Relaxed structures: YCuF6

One point defect at a time was put into YCuF6: F vacancy; Y-on-Cu antisite; O interstitial. The perfect cell has 32 atoms. Its lattice was held, and the atoms relaxed.

YCuF6 (R-3), spin-polarized, relaxed in r2SCAN+D3(BJ):
{"group": "R-3", "cell": {"a": 5.086, "c": 14.23}, "sites": [["Cu", "3b", 0, 0, 0.5], ["F", "18f", 0.0035, 0.301, 0.5774], ["Y", "3a", 0, 0, 0]]}

A neutral F vacancy in YCuF6 (R-3), 32-atom cell, spin-polarized, relaxed in r2SCAN:
31
Lattice="0 -5.9874 -4.7285 -5.1852 2.9937 -4.7285 5.1852 2.9937 -4.7285" pbc="T T T"
Cu 2.516 -1.424 -11.743
F 0.76 1.719 -10.808
F -1.855 -0.222 -10.713
F 1.009 -1.524 -10.631
Y -2.44 1.409 -9.391
F -0.482 1.172 -8.395
F 1.806 -3.291 -8.192
F -0.467 -1.452 -8.189
F 4.392 -1.356 -8.232
F -3.746 0.097 -8.23
F -1.036 4.489 -8.192
F -3.485 -3.157 -8.143
F 1.807 3.196 -8.118
Cu 5.083 0.016 -7.153
Cu 0.164 -0.064 -7.085
Cu -2.562 4.416 -7.083
F 0.87 1.363 -6.068
F 1.089 -4.643 -5.994
F 3.586 -0.094 -6.033
F -1.651 0.182 -5.969
F -4.576 1.346 -6.021
F -1.737 3.125 -5.995
F -2.036 -3.029 -5.899
F 1.008 -1.294 -5.935
F 3.359 3.277 -5.935
Y -2.634 -1.202 -4.859
Y 0.033 2.858 -4.745
Y 5.142 2.983 -4.72
F -1.036 -1.717 -3.475
F 1.944 0.049 -3.442
F -1.135 1.604 -3.384

A neutral F vacancy in YCuF6 (R-3), 32-atom cell, spin-polarized, relaxed in PBEsol:
31
Lattice="0 -6.1239 -4.6889 -5.3034 3.0619 -4.6889 5.3034 3.0619 -4.6889" pbc="T T T"
Cu 2.59 -1.48 -11.658
F 0.845 1.818 -10.658
F -1.99 -0.209 -10.603
F 1.075 -1.64 -10.543
Y -2.544 1.455 -9.334
F -0.63 1.163 -8.313
F 4.597 -1.41 -8.157
F -3.845 0.172 -8.163
F 1.788 -3.431 -8.123
F -3.605 -3.314 -8.093
F -0.404 -1.455 -8.127
F 1.945 3.204 -8.066
F -1.092 4.67 -8.118
Cu 5.217 0.009 -7.077
Cu 0.098 -0.023 -7.023
Cu -2.623 4.514 -7.013
F 3.698 -0.166 -5.973
F -1.661 0.119 -5.953
F -4.748 1.399 -5.96
F 0.777 1.428 -6.032
F 1.138 -4.818 -5.925
F 1.044 -1.21 -5.916
F -1.728 3.26 -5.919
F 3.502 3.396 -5.88
F -2.143 -3.097 -5.847
Y -2.638 -1.258 -4.832
Y 0.035 2.96 -4.693
Y 5.263 3.044 -4.676
F -1.083 -1.821 -3.461
F 2.062 0.038 -3.412
F -1.173 1.714 -3.386

A neutral F vacancy in YCuF6 (R-3), 32-atom cell, spin-polarized, relaxed in r2SCAN+D3(BJ):
31
Lattice="0 -5.8734 -4.7434 -5.0865 2.9367 -4.7434 5.0865 2.9367 -4.7434" pbc="T T T"
Cu 2.468 -1.342 -11.764
F 0.658 1.628 -10.939
F -1.734 -0.259 -10.738
F 0.972 -1.402 -10.624
Y 5.038 -2.936 -9.474
Y -2.305 1.351 -9.396
F -0.238 1.141 -8.479
F 4.196 -1.296 -8.304
F -3.689 0.083 -8.289
F 1.832 -3.193 -8.215
F -3.388 -3.003 -8.166
F -0.512 -1.432 -8.183
F -0.971 4.33 -8.226
F 1.693 3.215 -8.125
Cu 4.935 0.043 -7.219
Cu 0.196 -0.111 -7.057
Cu -2.491 4.308 -7.11
F 3.471 -0.051 -6.055
F 0.895 1.31 -6.051
F 1.064 -4.533 -6.026
F -1.667 0.123 -5.991
F -4.467 1.302 -6.038
F -1.703 2.985 -6.038
F 3.257 3.203 -5.951
F -1.949 -2.925 -5.904
F 1.038 -1.357 -5.922
Y -2.744 -1.18 -4.839
Y 0.054 2.809 -4.749
F -1.083 -1.609 -3.482
F 1.885 0.027 -3.464
F -1.093 1.559 -3.381

A neutral Y-on-Cu antisite in YCuF6 (R-3), 32-atom cell, spin-polarized, relaxed in r2SCAN:
{"group": "R-3", "cell": {"a": 10.37, "c": 14.186}, "sites": [["Cu", "9d", 0, 0.5, 0.5], ["F", "18f", 0.0068, 0.3223, 0.7627], ["F", "18f", 0.0136, 0.1721, 0.5894], ["F", "18f", 0.0161, 0.8281, 0.756], ["F", "18f", 0.0292, 0.1855, 0.9137], ["Y", "3a", 0, 0, 0], ["Y", "3b", 0, 0, 0.5], ["Y", "9e", 0, 0.5, 0]]}

A neutral Y-on-Cu antisite in YCuF6 (R-3), 32-atom cell, spin-polarized, relaxed in PBEsol:
{"group": "R-3", "cell": {"a": 10.607, "c": 14.067}, "sites": [["Cu", "9d", 0, 0.5, 0.5], ["F", "18f", 0.0046, 0.1652, 0.5884], ["F", "18f", 0.0053, 0.315, 0.7627], ["F", "18f", 0.0164, 0.8212, 0.7537], ["F", "18f", 0.0357, 0.1834, 0.9138], ["Y", "3a", 0, 0, 0], ["Y", "3b", 0, 0, 0.5], ["Y", "9e", 0, 0.5, 0]]}

A neutral Y-on-Cu antisite in YCuF6 (R-3), 32-atom cell, spin-polarized, relaxed in r2SCAN+D3(BJ):
{"group": "R-3", "cell": {"a": 10.173, "c": 14.23}, "sites": [["Cu", "9d", 0, 0.5, 0.5], ["F", "18f", 0.0059, 0.3461, 0.4293], ["F", "18f", 0.0153, 0.8332, 0.7571], ["F", "18f", 0.0193, 0.1761, 0.5903], ["F", "18f", 0.0241, 0.1866, 0.9141], ["Y", "3a", 0, 0, 0], ["Y", "3b", 0, 0, 0.5], ["Y", "9e", 0, 0.5, 0]]}

A neutral O interstitial in YCuF6 (R-3), 32-atom cell, spin-polarized, relaxed in r2SCAN:
33
Lattice="0 -5.9874 -4.7285 -5.1852 2.9937 -4.7285 5.1852 2.9937 -4.7285" pbc="T T T"
Cu -2.547 -1.434 -11.821
Cu 0.017 2.956 -11.815
F 0.846 1.628 -10.769
F 1.145 -1.66 -10.75
F -1.885 -0.076 -10.706
Y -5.065 -2.985 -9.451
Y 2.522 1.35 -9.389
F -0.151 2.215 -8.284
F -3.309 -3.255 -8.183
F 1.797 -3.161 -8.2
F -0.807 -1.48 -8.248
F 4.51 -1.366 -8.216
F -3.643 0.076 -8.185
F 2.082 3.111 -8.203
F -1.021 4.679 -8.164
F 1.413 -0.064 -8.15
O -1.059 1.152 -8.057
Cu -0.136 -0.183 -7.069
F 1.121 -4.531 -5.994
F 0.648 -1.564 -6.021
F -1.641 -0.243 -5.963
F 3.65 -0.125 -6.015
F -4.478 1.3 -5.958
F -1.719 3.246 -6.013
F 3.511 3.153 -5.968
F -1.836 -3.201 -5.929
F 0.633 1.117 -5.897
Y 2.392 -1.443 -4.831
Y 0.042 2.922 -4.766
F 1.947 0.197 -3.476
F -0.826 -1.744 -3.444
F -0.931 1.546 -3.398
Cu -2.476 1.454 -2.342

A neutral O interstitial in YCuF6 (R-3), 32-atom cell, spin-polarized, relaxed in PBEsol:
33
Lattice="0 -6.1239 -4.6889 -5.3034 3.0619 -4.6889 5.3034 3.0619 -4.6889" pbc="T T T"
Cu -2.622 -1.51 -11.705
Cu 0.014 3.014 -11.706
F 1.176 -1.78 -10.644
F -2.009 -0.117 -10.569
F 0.915 1.728 -10.643
Y 2.638 1.421 -9.35
F -0.705 -1.46 -8.209
F 4.7 -1.42 -8.151
F -0.234 2.338 -8.16
F -3.472 -3.402 -8.121
F 1.774 -3.325 -8.117
F -3.74 0.148 -8.094
F 1.498 0.066 -8.083
O -0.986 1.155 -8.114
F 2.146 3.144 -8.14
F -1.087 4.826 -8.085
Cu -0.075 -0.124 -7.031
F 0.724 -1.503 -5.966
F -1.62 -0.262 -5.957
F 3.748 -0.223 -5.96
F 1.15 -4.743 -5.93
F -1.966 -3.269 -5.891
F -4.67 1.331 -5.884
F -1.73 3.336 -5.932
F 3.615 3.275 -5.916
F 0.593 1.21 -5.84
Y 2.46 -1.503 -4.787
Y -5.222 3.044 -4.677
Y 0.029 2.997 -4.704
F 2.063 0.143 -3.459
F -0.879 -1.848 -3.424
F -1.028 1.637 -3.399
Cu -2.571 1.47 -2.329

A neutral O interstitial in YCuF6 (R-3), 32-atom cell, spin-polarized, relaxed in r2SCAN+D3(BJ):
33
Lattice="0 -5.8734 -4.7434 -5.0865 2.9367 -4.7434 5.0865 2.9367 -4.7434" pbc="T T T"
Cu -2.478 -1.375 -11.846
F 1.113 -1.584 -10.783
F 0.805 1.557 -10.816
F -1.788 -0.037 -10.728
Y -4.944 -2.905 -9.478
Y 2.456 1.289 -9.409
F -0.875 -1.494 -8.272
F -0.136 2.147 -8.345
F -3.196 -3.157 -8.204
F 1.81 -3.029 -8.22
F 4.36 -1.318 -8.244
F 1.361 -0.141 -8.187
F -3.552 0.034 -8.228
F 2.023 3.053 -8.231
F -0.955 4.574 -8.173
O -1.089 1.135 -8.068
Cu -0.181 -0.215 -7.098
Cu -5.065 -0.022 -7.113
F 0.578 -1.604 -6.054
F 1.093 -4.37 -6.006
F -1.661 -0.211 -5.965
F 3.558 -0.05 -6.038
F -4.33 1.288 -5.984
F 3.424 3.035 -5.977
F -1.699 3.161 -6.027
F -1.733 -3.156 -5.937
F 0.661 1.049 -5.925
Y 2.305 -1.377 -4.861
Y 0.062 2.849 -4.78
F -0.771 -1.651 -3.468
F 1.867 0.233 -3.477
F -0.858 1.457 -3.395
Cu -2.407 1.419 -2.345
